Relaxed structures: Mg3Zn4S6Se

One point defect at a time was put into Mg3Zn4S6Se: Mg vacancy (site 1 of 3); Mg vacancy (site 2 of 3); Zn vacancy (site 1 of 4). The perfect cell has 28 atoms. Its lattice was held, and the atoms relaxed.

Mg3Zn4S6Se (P1), relaxed in PBEsol (VASP):
28
Lattice="-6.4705 1.9438 0.0044 0 7.7752 0 1.1844 -3.8876 -11.697" pbc="T T T"
Mg 1.116 0 -11.692
Mg 1.116 3.888 -11.692
S -1.257 0 -11.192
S -1.257 3.887 -11.192
Mg -1.832 -1.944 -9.864
Mg -1.832 1.944 -9.864
S -4.244 1.944 -9.498
S -4.244 5.832 -9.498
Zn -4.757 0.001 -8.294
Zn -4.757 3.888 -8.294
S -0.563 -1.945 -7.778
S -0.563 1.943 -7.778
Zn -1.152 -0.001 -6.612
Zn -1.152 3.886 -6.612
S -3.487 0 -6.336
S -3.487 3.888 -6.336
Zn -4.092 1.944 -5.178
Zn -4.092 5.832 -5.178
S 0.109 0 -4.646
S 0.109 3.887 -4.646
Zn -0.424 1.944 -3.449
Zn -0.424 5.831 -3.449
Se -2.83 1.944 -3.101
Se -2.83 5.832 -3.101
Mg -3.534 3.888 -1.66
Mg -3.534 7.775 -1.66
S -5.932 3.888 -1.322
S -5.932 7.775 -1.322

A neutral Mg vacancy (site 1 of 3) in Mg3Zn4S6Se (P1), 28-atom cell, spin-polarized, relaxed in PBEsol (VASP):
27
Lattice="-6.4705 1.9438 0.0044 0 7.7752 0 1.1844 -3.8876 -11.697" pbc="T T T"
Mg 1.083 0.004 -11.68
S -1.293 0.009 -11.194
S -1.08 3.892 -11.15
Mg -1.884 -1.982 -9.932
Mg -1.824 1.99 -9.901
S -4.251 1.949 -9.474
S -4.304 5.82 -9.486
Zn -4.784 -0.026 -8.337
Zn -4.787 3.908 -8.317
S -0.6 -1.935 -7.801
S -0.589 1.933 -7.768
Zn -1.166 -0.01 -6.617
Zn -1.156 3.895 -6.641
S -3.511 -0.004 -6.342
S -3.499 3.893 -6.333
Zn -4.117 1.943 -5.188
Zn -4.091 5.834 -5.168
S 0.104 3.891 -4.671
S 0.091 -0.002 -4.647
Zn -0.392 1.958 -3.418
Zn -0.348 5.819 -3.395
Se -2.823 1.949 -3.133
Se -2.793 5.833 -3.111
Mg -3.604 3.885 -1.635
Mg -3.433 7.788 -1.55
S -5.972 3.892 -1.33
S -5.849 7.738 -1.337

A neutral Mg vacancy (site 2 of 3) in Mg3Zn4S6Se (P1), 28-atom cell, spin-polarized, relaxed in PBEsol (VASP):
27
Lattice="-6.4705 1.9438 0.0044 0 7.7752 0 1.1844 -3.8876 -11.697" pbc="T T T"
Mg 1.054 -0.004 -11.663
Mg 1.094 3.897 -11.637
S -1.294 -0.002 -11.149
S -1.267 3.944 -11.103
Mg -1.844 1.957 -9.844
S -4.262 1.94 -9.478
S -4.167 5.827 -9.506
Zn -4.771 -0.058 -8.347
Zn -4.732 3.929 -8.339
S -0.576 -1.964 -7.874
S -0.54 1.942 -7.758
Zn -1.119 -0.065 -6.694
Zn -1.137 3.929 -6.677
S -3.476 -0.007 -6.358
S -3.475 3.885 -6.339
Zn -4.087 1.933 -5.201
Zn -4.081 5.832 -5.19
S 0.105 -0.012 -4.672
S 0.111 3.896 -4.667
Zn -0.424 1.942 -3.464
Zn -0.404 5.829 -3.434
Se -2.839 1.942 -3.111
Se -2.826 5.842 -3.099
Mg -3.554 3.887 -1.581
Mg -3.521 7.786 -1.547
S -5.961 3.89 -1.336
S -5.934 7.778 -1.314

A neutral Zn vacancy (site 1 of 4) in Mg3Zn4S6Se (P1), 28-atom cell, spin-polarized, relaxed in PBEsol (VASP):
27
Lattice="-6.4705 1.9438 0.0044 0 7.7752 0 1.1844 -3.8876 -11.697" pbc="T T T"
Mg 1.105 0.013 -11.641
Mg 1.146 3.882 -11.63
S -1.285 0.003 -11.191
S -1.239 3.892 -11.183
Mg -1.84 -1.944 -9.812
Mg -1.872 1.951 -9.839
S -4.266 2.009 -9.467
S -4.251 5.806 -9.436
Zn -4.773 3.899 -8.288
S -0.528 -1.942 -7.764
S -0.581 1.942 -7.745
Zn -1.162 -0.048 -6.631
Zn -1.148 3.929 -6.646
S -3.494 -0.016 -6.449
S -3.489 3.883 -6.317
Zn -4.067 1.873 -5.252
Zn -4.09 5.882 -5.248
S 0.129 -0.004 -4.656
S 0.118 3.884 -4.652
Zn -0.403 5.831 -3.454
Zn -0.398 1.937 -3.448
Se -2.824 1.93 -3.139
Se -2.825 5.838 -3.143
Mg -3.55 3.888 -1.656
Mg -3.533 7.768 -1.627
S -5.945 3.892 -1.309
S -5.936 7.776 -1.328
